Relaxed structures from a DFT study of Si on N's site in BN (F-43m)

They can include metastable forms and reference structures, such as a clean host or a free molecule. Learned potentials proposed many of the starting structures, and made any amorphous part.

A periodic cell (B64N63Si, net moment 1 μB), relaxed in DD-RSH-CAM:
128
Lattice="-7.2194 0 7.2194 0 7.2194 7.2194 -7.2194 7.2194 0" pbc="T T T"
B -3.609 3.608 0
B -1.81 0.004 1.806
B -3.61 1.805 1.806
B -5.411 3.607 1.806
B -1.828 3.631 1.802
B -7.213 5.406 1.807
B -3.586 5.389 1.802
B -0.126 1.966 1.937
B -5.254 7.088 1.938
N -2.715 2.709 2.711
N -4.508 4.501 2.711
N -6.305 6.269 2.754
N -8.165 8.13 2.752
B -3.61 3.607 3.609
B -9.023 5.413 3.609
B -5.414 5.393 3.631
B -1.804 5.413 3.609
B -7.218 7.217 3.62
B -3.585 7.22 3.636
B -9.042 9.022 3.63
B -5.41 9.026 3.624
B -7.216 10.851 3.636
N -4.511 2.706 4.507
N -6.317 4.506 4.514
N -2.708 4.508 4.513
N -8.122 6.314 4.515
N -4.507 6.309 4.521
N -9.929 8.119 4.513
N -6.315 8.121 4.514
N -8.127 9.929 4.521
B -5.417 3.629 5.391
B -7.22 5.413 5.417
B -3.61 5.412 5.416
B -9.023 7.216 5.417
B -5.412 7.216 5.417
B -10.808 9.02 5.392
B -7.22 9.024 5.417
B -3.609 9.024 5.416
B -9.024 10.826 5.416
B -5.412 10.827 5.416
N -6.32 2.734 6.28
N -8.123 4.514 6.313
N -4.512 4.511 6.315
N -9.922 6.313 6.313
N -6.317 6.315 6.317
N -2.713 6.311 6.312
N -11.703 8.116 6.281
N -8.121 8.119 6.317
N -4.511 8.12 6.317
N -9.925 9.924 6.315
N -6.316 9.925 6.316
N -8.125 11.723 6.312
B -5.259 1.96 7.037
B -0.115 7.1 7.036
B -7.232 3.622 7.226
B -3.591 3.626 7.216
B -9.024 5.412 7.221
B -5.415 5.414 7.221
B -1.818 5.398 7.216
B -10.815 7.204 7.227
B -7.219 7.217 7.221
B -3.609 7.217 7.218
B -9.022 9.021 7.221
B -5.413 9.023 7.22
B -1.815 9.028 7.217
B -7.219 10.826 7.218
B -5.408 12.621 7.217
N -8.177 2.764 8.127
N -9.926 4.51 8.121
N -6.319 4.513 8.122
N -11.673 6.258 8.127
N -8.121 6.315 8.12
N -4.512 6.315 8.12
N -9.924 8.116 8.122
N -6.316 8.119 8.12
N -2.707 8.122 8.119
N -11.713 9.943 8.123
N -8.121 9.923 8.12
N -4.511 9.924 8.12
N -9.928 11.727 8.121
N -6.314 11.728 8.119
N -8.15 13.505 8.113
Si -13.557 8.096 8.156
B -5.424 3.621 9.038
B -7.224 5.414 9.029
B -3.61 5.415 9.025
B -9.022 7.212 9.028
B -5.415 7.217 9.024
B -10.816 9.011 9.038
B -7.219 9.021 9.024
B -9.022 10.826 9.025
N -8.127 4.518 9.931
N -9.918 6.309 9.931
N -6.316 6.315 9.924
N -8.121 8.119 9.923
N -4.512 8.12 9.923
N -9.922 9.927 9.925
N -6.316 9.924 9.923
N -11.729 11.733 9.925
N -8.121 11.728 9.924
N -9.927 13.534 9.924
N -11.671 8.111 9.985
N -13.544 9.985 9.985
B -7.223 7.213 10.825
B -3.609 7.216 10.826
B -9.024 9.022 10.828
B -5.414 9.021 10.825
B -10.828 10.828 10.83
B -7.22 10.827 10.826
B -12.634 12.631 10.828
N -8.126 6.31 11.721
N -9.925 8.119 11.73
N -6.318 8.118 11.723
N -11.727 9.928 11.736
N -8.123 9.928 11.722
N -13.536 11.73 11.73
N -9.925 11.73 11.728
N -11.727 13.532 11.722
B -9.048 7.221 12.608
B -5.418 7.205 12.614
B -7.231 9.018 12.614
B -9.025 10.828 12.632
B -14.434 12.607 12.608
B -10.827 12.63 12.632
N -8.173 8.116 13.473
N -9.93 9.928 13.532
N -11.728 11.725 13.532
N -13.54 13.481 13.472

A periodic cell (B64N63Si, charge +3, net moment 2 μB), relaxed in DD-RSH-CAM:
128
Lattice="-7.2194 0 7.2194 0 7.2194 7.2194 -7.2194 7.2194 0" pbc="T T T"
B -1.839 3.645 1.819
B -3.572 5.377 1.819
B -0.192 2.033 1.997
B -5.187 7.024 1.998
N -2.712 2.712 2.711
N -4.505 4.504 2.711
N -6.311 6.296 2.725
N -8.137 8.124 2.723
B -1.836 1.83 3.642
B -3.605 3.613 3.608
B -0.017 3.647 3.647
B -5.388 5.38 3.642
B -1.804 5.413 3.612
B -7.214 7.22 3.645
B -3.571 7.198 3.647
B -5.413 9.024 3.648
N -4.509 2.708 4.507
N -6.315 4.506 4.514
N -2.707 4.51 4.512
N -8.119 6.317 4.511
N -4.506 6.31 4.519
N -9.93 8.12 4.513
N -6.316 8.121 4.518
N -8.126 9.93 4.518
B -3.57 1.833 5.373
B -9.026 3.61 5.415
B -5.386 3.647 5.373
B -1.801 3.614 5.409
B -10.827 5.411 5.415
B -7.217 5.42 5.422
B -3.603 5.416 5.409
B -0.013 5.378 5.377
B -9.017 7.22 5.422
B -5.412 7.218 5.429
B -1.838 7.203 5.377
B -7.219 9.024 5.429
B -3.615 9.022 5.42
B -5.415 10.822 5.42
N -6.321 2.701 6.322
N -8.118 4.513 6.315
N -4.508 4.513 6.312
N -9.924 6.319 6.315
N -6.315 6.315 6.318
N -2.711 6.311 6.311
N -11.738 8.113 6.324
N -8.121 8.122 6.318
N -4.511 8.119 6.317
N -9.924 9.929 6.312
N -6.318 9.925 6.317
N -8.126 11.726 6.311
B -5.177 2.042 6.975
B -0.181 7.036 6.989
B -7.228 3.645 7.231
B -3.566 3.651 7.179
B -9.02 5.418 7.223
B -5.416 5.427 7.223
B -1.833 5.384 7.19
B -10.793 7.208 7.233
B -7.215 7.221 7.224
B -3.62 7.217 7.219
B -9.01 9.021 7.223
B -5.416 9.02 7.222
B -1.839 9.026 7.218
B -7.22 10.816 7.218
B -3.613 10.823 7.221
B -5.411 12.596 7.218
N -8.153 2.743 8.125
N -9.926 4.511 8.123
N -6.318 4.517 8.122
N -11.695 6.282 8.125
N -8.12 6.317 8.121
N -4.513 6.316 8.12
N -9.92 8.118 8.122
N -6.316 8.12 8.12
N -2.711 8.121 8.118
N -11.751 9.905 8.131
N -8.12 9.923 8.12
N -4.512 9.924 8.12
N -9.932 11.724 8.122
N -6.315 11.725 8.119
N -8.133 13.522 8.119
Si -13.578 8.076 8.18
B -5.429 3.644 9.034
B -7.223 5.426 9.027
B -3.618 5.42 9.024
B -9.011 7.213 9.028
B -5.418 7.221 9.023
B -1.837 7.222 9.02
B -10.793 9.007 9.033
B -7.215 9.018 9.023
B -3.62 9.026 9.024
B -9.017 10.818 9.024
B -5.41 10.816 9.024
B -7.214 12.598 9.022
N -8.127 4.519 9.931
N -9.918 6.309 9.931
N -6.318 6.316 9.923
N -8.121 8.118 9.923
N -4.512 8.122 9.923
N -9.926 9.924 9.921
N -6.314 9.925 9.923
N -11.732 11.731 9.922
N -8.118 11.728 9.922
N -9.926 13.537 9.922
N -11.694 8.115 9.961
N -13.541 9.963 9.961
B -5.416 5.42 10.823
B -7.221 7.216 10.815
B -3.617 7.218 10.822
B -9.017 9.021 10.823
B -5.417 9.02 10.814
B -10.827 10.829 10.83
B -7.218 10.819 10.823
B -9.024 12.631 10.828
N -8.124 6.312 11.722
N -9.926 8.122 11.729
N -6.318 8.118 11.723
N -11.73 9.925 11.732
N -8.119 9.925 11.729
N -13.534 11.73 11.728
N -9.925 11.731 11.729
N -11.73 13.537 11.729
B -5.426 7.209 12.597
B -7.226 9.012 12.597
N -8.154 8.119 13.496
N -9.929 9.925 13.534
N -11.731 11.726 13.534
N -13.538 13.501 13.496

A periodic cell (B64N63Si, charge +2, net moment 1 μB), relaxed in DD-RSH-CAM:
128
Lattice="-7.2194 0 7.2194 0 7.2194 7.2194 -7.2194 7.2194 0" pbc="T T T"
B -1.829 0.016 1.812
B -3.617 1.811 1.809
B -5.409 3.6 1.809
B -1.841 3.647 1.809
B -3.573 5.377 1.81
B -0.169 2.017 1.926
B -5.207 7.04 1.926
N -2.716 2.714 2.714
N -4.505 4.501 2.714
N -6.305 6.279 2.737
N -8.156 8.133 2.738
B -1.828 1.819 3.634
B -3.606 3.612 3.608
B -0.008 3.64 3.639
B -9.024 5.415 3.61
B -5.4 5.388 3.635
B -1.804 5.414 3.61
B -7.216 7.222 3.632
B -3.58 7.209 3.638
B -5.415 9.025 3.63
N -4.511 2.708 4.513
N -6.319 4.503 4.519
N -2.708 4.511 4.514
N -8.12 6.316 4.511
N -4.506 6.31 4.517
N -9.935 8.119 4.519
N -6.316 8.123 4.512
N -8.127 9.932 4.518
B -3.572 1.828 5.378
B -5.392 3.647 5.379
B -1.801 3.612 5.408
B -10.826 5.41 5.414
B -7.218 5.421 5.422
B -3.607 5.418 5.409
B -0.009 5.379 5.38
B -9.018 7.218 5.421
B -5.412 7.218 5.42
B -1.838 7.207 5.382
B -7.221 9.025 5.421
B -3.615 9.023 5.418
B -5.414 10.822 5.418
N -6.324 2.699 6.326
N -8.12 4.516 6.311
N -4.509 4.513 6.315
N -9.922 6.318 6.313
N -6.314 6.319 6.318
N -2.711 6.312 6.314
N -11.742 8.112 6.327
N -8.121 8.122 6.318
N -4.514 8.12 6.317
N -9.925 9.929 6.314
N -6.318 9.924 6.316
N -8.125 11.725 6.313
B -5.174 2.046 6.973
B -0.174 7.036 6.988
B -7.242 3.645 7.238
B -3.572 3.647 7.19
B -9.021 5.416 7.223
B -5.419 5.425 7.223
B -1.828 5.388 7.197
B -10.796 7.196 7.238
B -7.218 7.22 7.224
B -3.618 7.221 7.219
B -9.014 9.019 7.223
B -5.415 9.023 7.222
B -1.836 9.039 7.225
B -7.217 10.819 7.22
B -3.612 10.825 7.22
B -5.399 12.599 7.222
N -8.189 2.779 8.126
N -9.927 4.512 8.119
N -6.321 4.519 8.124
N -11.662 6.247 8.125
N -8.122 6.318 8.122
N -4.514 6.318 8.119
N -9.921 8.115 8.123
N -6.316 8.121 8.121
N -2.712 8.125 8.121
N -11.749 9.908 8.132
N -8.12 9.922 8.119
N -4.512 9.925 8.121
N -9.929 11.728 8.125
N -6.312 11.725 8.12
N -8.126 13.528 8.123
Si -13.592 8.07 8.205
B -5.438 3.639 9.043
B -7.228 5.423 9.031
B -3.618 5.422 9.027
B -9.015 7.211 9.032
B -5.418 7.221 9.024
B -10.8 9 9.04
B -7.216 9.019 9.024
B -9.016 10.819 9.026
B -7.204 12.605 9.031
N -8.13 4.522 9.933
N -9.918 6.308 9.933
N -6.319 6.317 9.924
N -8.12 8.119 9.925
N -4.513 8.123 9.925
N -9.925 9.925 9.922
N -6.314 9.922 9.926
N -11.732 11.733 9.922
N -8.12 11.729 9.924
N -9.927 13.539 9.922
N -11.683 8.108 9.964
N -13.55 9.98 9.969
B -5.417 5.419 10.827
B -7.223 7.214 10.82
B -3.617 7.219 10.825
B -9.019 9.02 10.826
B -5.415 9.021 10.82
B -10.829 10.828 10.83
B -7.218 10.82 10.825
N -8.126 6.312 11.726
N -9.923 8.123 11.732
N -6.319 8.119 11.726
N -11.731 9.925 11.73
N -8.119 9.926 11.73
N -13.535 11.734 11.733
N -9.925 11.731 11.727
N -11.731 13.538 11.73
B -5.426 7.208 12.603
B -7.227 9.012 12.604
B -9.027 10.83 12.634
N -8.153 8.121 13.499
N -9.931 9.925 13.531
N -11.729 11.724 13.53
N -13.537 13.498 13.495
